NbCrB4 (Pmmm)

NbCrB4 was built from VB2 (P6/mmm) by replacing 50% of the V by Cr in an ordered pattern, then replacing V by Nb.

How was it computed?
We optimised the atoms and lattice with plane-wave r2SCAN in our DFT code, keeping the symmetry. We then ran PBEsol+SOC (VASP) on the result. For comparison we relaxed it with PBEsol (our DFT code).

Computing times, on virtual CPUs of a shared AMD EPYC server
Method | k-points | One run
r2SCAN (our DFT code) | 13×13×8 | 1.7 min on 1 CPU
PBEsol (our DFT code) | 13×13×8 | 75 s on 1 CPU
PBEsol+SOC (VASP) | 13×13×8 | not given
MVS (VASP) | 13×13×8 | not given
LAK (VASP) | 13×13×8 | not given
PBEsol+DMFT (w2dynamics) | 16×14×10 | not given
One run is the wall time to compute the 6-atom cell from scratch, at fixed geometry with those k-points, plus any analysis of its bands, orbitals and charges, which differs between methods. DMFT's k-points and times are for primitive cells, which can have fewer atoms, and one run covers its bands and all the iterations of its loop.

r2SCAN tends to overstate a metal's moments. Bulk NbCrB4 was computed with parallel spins. At its relaxed geometry under PBEsol, the lower of two antiparallel starts ends within 15 meV per magnetic atom, so the true order is left open. That test may not hold for r2SCAN, which finds much larger moments.

What does the calculation predict?
Formation energy (eV/atom): r2SCAN gives −0.541, PBEsol gives −0.557
Spin moment per atom (μB): r2SCAN gives 0.37, PBEsol gives 0.23, PBEsol+SOC gives 0.26
Volume per atom (Å³): r2SCAN gives 8.66, PBEsol gives 8.38
Bulk modulus (GPa): PBEsol gives 278

It has no band gap in r2SCAN, and the states at the Fermi level are mainly Cr d, Nb d and B p. The hybrid HSE06 in our DFT code has no result, as its electronic state failed the program's own checks. Dynamical mean-field theory (PBEsol+DMFT in w2dynamics; U = 4.5 eV and J = 0.7 eV on Cr d; U = 3 eV and J = 0.48 eV on Nb d) describes the paramagnet at 600 K. Such results depend on U and J. The paramagnet is a metal whose quasiparticles are damped, so its mass enhancement is rough. It has a mass enhancement of 2.4 and unscreened d moments of up to 1.2 μB.

What is known of its stability?
At 0 K, r2SCAN finds no imaginary vibration at the zone centre, though the machine-learned potential MACE-MPA-0 finds it unstable, with imaginary vibration in a supercell of 48 atoms (down to 70i cm⁻¹).

Where are the atoms?
The crystal is orthorhombic (Pmmm). Its primitive cell in POSCAR format:
NbCrB4
1.0
-3.0622 0 0
0 0 -3.2361
0 -5.2408 0
B Cr Nb
4 1 1
Direct
0 0.5 0.6741
0.5 0.5 0.1615
0.5 0.5 0.8385
0 0.5 0.3259
0 0 0
0.5 0 0.5